Tetragonal Fe7Pt2Ni5 from first principles

The starting structure is that of NiFe (P4/mmm), with 2/7 of the Ni replaced by Pt in one ordered arrangement.

PBEsol: plane-wave DFT (GPAW), gave the structure
PET-OMat-S: machine-learned potential, relaxed for itself
r2SCAN: meta-GGA DFT (VASP), at the PBEsol geometry
TASK: meta-GGA DFT (VASP), at the PBEsol geometry

Computing times, on virtual CPUs of a shared Intel Xeon server
Method | k-points | One run
PBEsol (GPAW) | 12×12×1 | 6.3 min on 8 CPUs
r2SCAN (VASP) | 12×12×1 | not given
TASK (VASP) | 12×12×1 | not given
PET-OMat-S | n/a | under 1 s on 1 CPU
PBEsol+DMFT (w2dynamics) | 14×14×2 | not given
One run is the wall time to compute the 14-atom cell from scratch, at fixed geometry with those k-points, plus any analysis of its bands, orbitals and charges, which differs between methods. DMFT's k-points and times are for primitive cells, which can have fewer atoms, and one run covers its bands and all the iterations of its loop.

TASK is a meta-GGA for band gaps, whose exchange depends strongly on the kinetic energy density, with LDA correlation. The density of states is a broadened average over interpolated bands, and can be 20% or more from the value at the Fermi level itself. The spins were started parallel, and another order may lie lower.

The crystal is tetragonal (P4/mmm). Its primitive cell in extended XYZ format, in Å:
14
Lattice="2.5675 0 0 0 2.5675 0 0 0 24.8378" pbc="T T T"
Fe 0 0 19.726
Fe 0 0 23.134
Fe 0 0 1.704
Fe 0 0 5.112
Fe 0 0 9.008
Fe 0 0 12.419
Fe 0 0 15.83
Ni 1.284 1.284 21.431
Ni 1.284 1.284 0
Ni 1.284 1.284 3.407
Ni 1.284 1.284 10.713
Ni 1.284 1.284 14.125
Pt 1.284 1.284 7.06
Pt 1.284 1.284 17.778

At 0 K, PET-OMat-S finds no imaginary vibration at the zone centre.

Formation energy (eV/atom): PBEsol gives −0.062, PET-OMat-S gives −0.082
Spin moment per atom (μB): PBEsol gives 1.60, r2SCAN gives 1.74, TASK gives 1.81
Volume per atom (Å³): PBEsol gives 11.70, PET-OMat-S gives 12.08
Bulk modulus (GPa): PET-OMat-S gives 160
Density of states within 0.4 eV of E_F (states/eV per atom): PBEsol gives 0.82, r2SCAN gives 0.65, TASK gives 0.65

It has no band gap in PBEsol, and the states at the Fermi level are mainly Fe d and Ni d. The force field EAM has no result, as it relaxes the parent to another structure. Dynamical mean-field theory (PBEsol+DMFT in w2dynamics; U = 6.6 eV and J = 0.82 eV on Fe d; U = 8.5 eV and J = 0.93 eV on Ni d) describes the paramagnet at 600 K. Such results depend on U and J. The paramagnet is a bad metal, in which d electrons of Fe scatter too strongly to form quasiparticles, so it has no mass enhancement. It has unscreened d moments of up to 2.3 μB.